Monoclinic Na2ScSbSe3S from first principles

This crystal was derived from Na2ScSbSe4 (P2/m) by replacing 25% of the Se by S in an ordered pattern.

The geometry is from PBEsol (VASP, 450 eV cutoff) under symmetry constraints. Single-point runs followed with the hybrid HSE06 (VASP). Values from the machine-learned potential PET-OMat-S+D3(BJ) follow a separate relaxation.

Computing times, on virtual CPUs of a shared Intel Xeon server
Method | k-points | One run
PBEsol (VASP) | 4×6×4 | 95 s on 1 CPU
HSE06 (VASP) | 2×4×2 | 4.3 min on 4 CPUs
DD-r2SCANH (VASP) | 2×4×2 | 4 min on 4 CPUs
PET-OMat-S+D3(BJ) | n/a | under 1 s on 1 CPU
One run is the wall time to compute the 8-atom cell from scratch, at fixed geometry with those k-points, plus any analysis of its bands, orbitals and charges, which differs between methods. One run of DD-r2SCANH (VASP) leaves out the run for its permittivity.

Spin-orbit coupling is left out of the properties listed below, though the crystal holds Sb. The formation energy's elemental references include the S8 molecule.

The crystal is monoclinic (Pm). Its primitive cell in extended XYZ format, in Å:
8
Lattice="6.9247 0 0.0225 0 3.9399 0 -2.2418 0 6.8125" pbc="T T T"
Na -2.176 0 6.785
Na 1.17 1.97 6.759
Sc -1.099 1.97 3.488
S -0.051 0 4.842
Se 4.699 0 1.942
Se 1.084 1.97 1.861
Se 3.589 1.97 5.03
Sb 2.35 0 3.423

Sc has 2 S at 2.61 and 4 Se at 2.70 to 2.76 Å; Sb has 1 S at 2.79 and 5 Se at 2.78 to 2.83 Å.

At 0 K, PBEsol finds no imaginary vibration at the zone centre. Its PBEsol energy of mixing from Na2ScSbSe4 and Na2ScSbS4 in the P2/m structure is +3 meV/atom.

Band gap (eV): PBEsol gives 1.30, HSE06 gives 1.90
Formation energy (eV/atom): PBEsol gives −1.134, PET-OMat-S+D3(BJ) gives −1.192
Volume per atom (Å³): PBEsol gives 23.26, PET-OMat-S+D3(BJ) gives 22.95
Mean static permittivity: PBEsol gives 25.0
Bulk modulus (GPa): PBEsol gives 44, PET-OMat-S+D3(BJ) gives 46
Harmonic-mean hole mass (m_e): PBEsol gives 0.71

In PBEsol the gap is nearly direct; the valence edge is mainly Se p and Sb s; the conduction edge is mainly Sb p and Se s.